Relaxed structures: Mg3ZnO4

A uniaxial stress strained Mg3ZnO4 along [010]. Positive strain is tensile. The atoms and the rest of the lattice relaxed, so that the only stress is the imposed one.

Mg3ZnO4 (Pmmm), -1% uniaxial strain along [010], relaxed in r2SCAN (VASP):
{"group": "Pmmm", "cell": {"a": 2.993, "b": 4.171, "c": 5.98}, "sites": [["Mg", "1a", 0, 0, 0], ["Mg", "2t", 0.5, 0.5, 0.2495], ["O", "1e", 0, 0.5, 0], ["O", "1g", 0, 0.5, 0.5], ["O", "2s", 0.5, 0, 0.2434], ["Zn", "1c", 0, 0, 0.5]]}

Mg3ZnO4 (Pmmm), -1% uniaxial strain along [010], relaxed in PBEsol (Quantum ESPRESSO):
{"group": "Pmmm", "cell": {"a": 3.002, "b": 4.184, "c": 5.992}, "sites": [["Mg", "1a", 0, 0, 0], ["Mg", "2t", 0.5, 0.5, 0.2503], ["O", "1e", 0, 0.5, 0], ["O", "1g", 0, 0.5, 0.5], ["O", "2s", 0.5, 0, 0.2446], ["Zn", "1c", 0, 0, 0.5]]}

Mg3ZnO4 (Pmmm), -1% uniaxial strain along [010], relaxed in LDA (VASP):
{"group": "Pmmm", "cell": {"a": 2.967, "b": 4.134, "c": 5.92}, "sites": [["Mg", "1a", 0, 0, 0], ["Mg", "2t", 0.5, 0.5, 0.2501], ["O", "1e", 0, 0.5, 0], ["O", "1g", 0, 0.5, 0.5], ["O", "2s", 0.5, 0, 0.2443], ["Zn", "1c", 0, 0, 0.5]]}

Mg3ZnO4 (Pmmm), -2% uniaxial strain along [010], relaxed in r2SCAN (VASP):
{"group": "Pmmm", "cell": {"a": 3.002, "b": 4.129, "c": 5.998}, "sites": [["Mg", "1a", 0, 0, 0], ["Mg", "2t", 0.5, 0.5, 0.2493], ["O", "1e", 0, 0.5, 0], ["O", "1g", 0, 0.5, 0.5], ["O", "2s", 0.5, 0, 0.2432], ["Zn", "1c", 0, 0, 0.5]]}

Mg3ZnO4 (Pmmm), -2% uniaxial strain along [010], relaxed in PBEsol (Quantum ESPRESSO):
{"group": "Pmmm", "cell": {"a": 3.011, "b": 4.142, "c": 6.011}, "sites": [["Mg", "1a", 0, 0, 0], ["Mg", "2t", 0.5, 0.5, 0.2501], ["O", "1e", 0, 0.5, 0], ["O", "1g", 0, 0.5, 0.5], ["O", "2s", 0.5, 0, 0.2443], ["Zn", "1c", 0, 0, 0.5]]}

Mg3ZnO4 (Pmmm), -2% uniaxial strain along [010], relaxed in LDA (VASP):
{"group": "Pmmm", "cell": {"a": 2.975, "b": 4.093, "c": 5.938}, "sites": [["Mg", "1a", 0, 0, 0], ["Mg", "2t", 0.5, 0.5, 0.2499], ["O", "1e", 0, 0.5, 0], ["O", "1g", 0, 0.5, 0.5], ["O", "2s", 0.5, 0, 0.244], ["Zn", "1c", 0, 0, 0.5]]}

Mg3ZnO4 (Pmmm), -3% uniaxial strain along [010], relaxed in r2SCAN (VASP):
{"group": "Pmmm", "cell": {"a": 3.011, "b": 4.087, "c": 6.017}, "sites": [["Mg", "1a", 0, 0, 0], ["Mg", "2t", 0.5, 0.5, 0.249], ["O", "1e", 0, 0.5, 0], ["O", "1g", 0, 0.5, 0.5], ["O", "2s", 0.5, 0, 0.2429], ["Zn", "1c", 0, 0, 0.5]]}

Mg3ZnO4 (Pmmm), -3% uniaxial strain along [010], relaxed in PBEsol (Quantum ESPRESSO):
{"group": "Pmmm", "cell": {"a": 3.02, "b": 4.099, "c": 6.03}, "sites": [["Mg", "1a", 0, 0, 0], ["Mg", "2t", 0.5, 0.5, 0.2498], ["O", "1e", 0, 0.5, 0], ["O", "1g", 0, 0.5, 0.5], ["O", "2s", 0.5, 0, 0.244], ["Zn", "1c", 0, 0, 0.5]]}

Mg3ZnO4 (Pmmm), -3% uniaxial strain along [010], relaxed in LDA (VASP):
{"group": "Pmmm", "cell": {"a": 2.984, "b": 4.051, "c": 5.956}, "sites": [["Mg", "1a", 0, 0, 0], ["Mg", "2t", 0.5, 0.5, 0.2497], ["O", "1e", 0, 0.5, 0], ["O", "1g", 0, 0.5, 0.5], ["O", "2s", 0.5, 0, 0.2437], ["Zn", "1c", 0, 0, 0.5]]}

Mg3ZnO4 (Pmmm), -3% uniaxial strain along [010], other dimensions held, relaxed in r2SCAN (VASP):
{"group": "Pmmm", "cell": {"a": 2.985, "b": 4.087, "c": 5.963}, "sites": [["Mg", "1a", 0, 0, 0], ["Mg", "2t", 0.5, 0.5, 0.2492], ["O", "1e", 0, 0.5, 0], ["O", "1g", 0, 0.5, 0.5], ["O", "2s", 0.5, 0, 0.2429], ["Zn", "1c", 0, 0, 0.5]]}

Mg3ZnO4 (Pmmm), -3% uniaxial strain along [010], other dimensions held, relaxed in PBEsol (Quantum ESPRESSO):
{"group": "Pmmm", "cell": {"a": 2.994, "b": 4.099, "c": 5.975}, "sites": [["Mg", "1a", 0, 0, 0], ["Mg", "2t", 0.5, 0.5, 0.2499], ["O", "1e", 0, 0.5, 0], ["O", "1g", 0, 0.5, 0.5], ["O", "2s", 0.5, 0, 0.2439], ["Zn", "1c", 0, 0, 0.5]]}

Mg3ZnO4 (Pmmm), -3% uniaxial strain along [010], other dimensions held, relaxed in LDA (VASP):
{"group": "Pmmm", "cell": {"a": 2.959, "b": 4.051, "c": 5.904}, "sites": [["Mg", "1a", 0, 0, 0], ["Mg", "2t", 0.5, 0.5, 0.2497], ["O", "1e", 0, 0.5, 0], ["O", "1g", 0, 0.5, 0.5], ["O", "2s", 0.5, 0, 0.2436], ["Zn", "1c", 0, 0, 0.5]]}
